Relaxed structures: ZrTa2

A uniaxial stress strained ZrTa2 along [001]. Positive strain is tensile. The atoms and the rest of the lattice relaxed, so that the only stress is the imposed one.

ZrTa2 (I4/mmm), -3% uniaxial strain along [001], relaxed in PBEsol (VASP):
{"group": "I4/mmm", "cell": {"a": 3.385, "c": 9.948}, "sites": [["Ta", "4e", 0, 0, 0.1801], ["Zr", "2b", 0, 0, 0.5]]}

ZrTa2 (I4/mmm), -1.5% uniaxial strain along [001], relaxed in PBEsol (VASP):
{"group": "I4/mmm", "cell": {"a": 3.367, "c": 10.102}, "sites": [["Ta", "4e", 0, 0, 0.1805], ["Zr", "2b", 0, 0, 0.5]]}

ZrTa2 (I4/mmm), +1.5% uniaxial strain along [001], relaxed in PBEsol (VASP):
{"group": "I4/mmm", "cell": {"a": 3.331, "c": 10.41}, "sites": [["Ta", "4e", 0, 0, 0.1806], ["Zr", "2b", 0, 0, 0.5]]}

ZrTa2 (I4/mmm), +3% uniaxial strain along [001], relaxed in PBEsol (VASP):
{"group": "I4/mmm", "cell": {"a": 3.313, "c": 10.563}, "sites": [["Ta", "4e", 0, 0, 0.1804], ["Zr", "2b", 0, 0, 0.5]]}

ZrTa2 (I4/mmm), +3% uniaxial strain along [001], other dimensions held, relaxed in PBEsol (VASP):
{"group": "I4/mmm", "cell": {"a": 3.349, "c": 10.563}, "sites": [["Ta", "4e", 0, 0, 0.1814], ["Zr", "2b", 0, 0, 0.5]]}
